WVSe2Te2 (P-6m2)

This crystal was derived from WMoSe2Te2 (P-6m2; itself made from MoTe2 by substitution) by replacing Mo by V.

VASP relaxed the cell in rev-vdW-DF2, with PBE PAW potentials (V_sv, Se, Te, W_sv), a 500 eV cutoff, Gaussian smearing of 0.1 eV. That geometry also served for LDA (GPAW).

Computing times, on virtual CPUs of a shared server
Method | k-points | One run
rev-vdW-DF2 (VASP) | 13×13×3 | not given
LDA (GPAW) | 13×13×3 | 4.9 min on 2 CPUs
r2SCAN (GPAW) | 13×13×3 | 6.2 min on 4 CPUs
One run is the wall time to compute the 6-atom cell from scratch, at fixed geometry with those k-points, plus any analysis of its bands, orbitals and charges, which differs between methods.

The density of states is a broadened average over interpolated bands, and can be 20% or more from the value at the Fermi level itself. The spins were started parallel, and another order may lie lower.

{"space_group": "P-6m2 (No. 187)", "abc_angstrom": [3.409, 3.409, 13.542], "angles": [90, 90, 120], "sites": [["Se", "2i", 0.6667, 0.3333, 0.3782], ["V", "1e", 0.6667, 0.3333, 0], ["Te", "2g", 0, 0, 0.1336], ["W", "1b", 0, 0, 0.5]]}

Method | Formation energy (eV/atom) | Spin moment per atom (μB) | Volume per atom (Å³) | Density of states at E_F (states/eV per atom)
rev-vdW-DF2 | −0.386 | 0.16 | 22.72 | 0.33
LDA | n/a | 0.11 | n/a | 0.52

It has no band gap in rev-vdW-DF2, and the states at the Fermi level are mainly V d and Te p.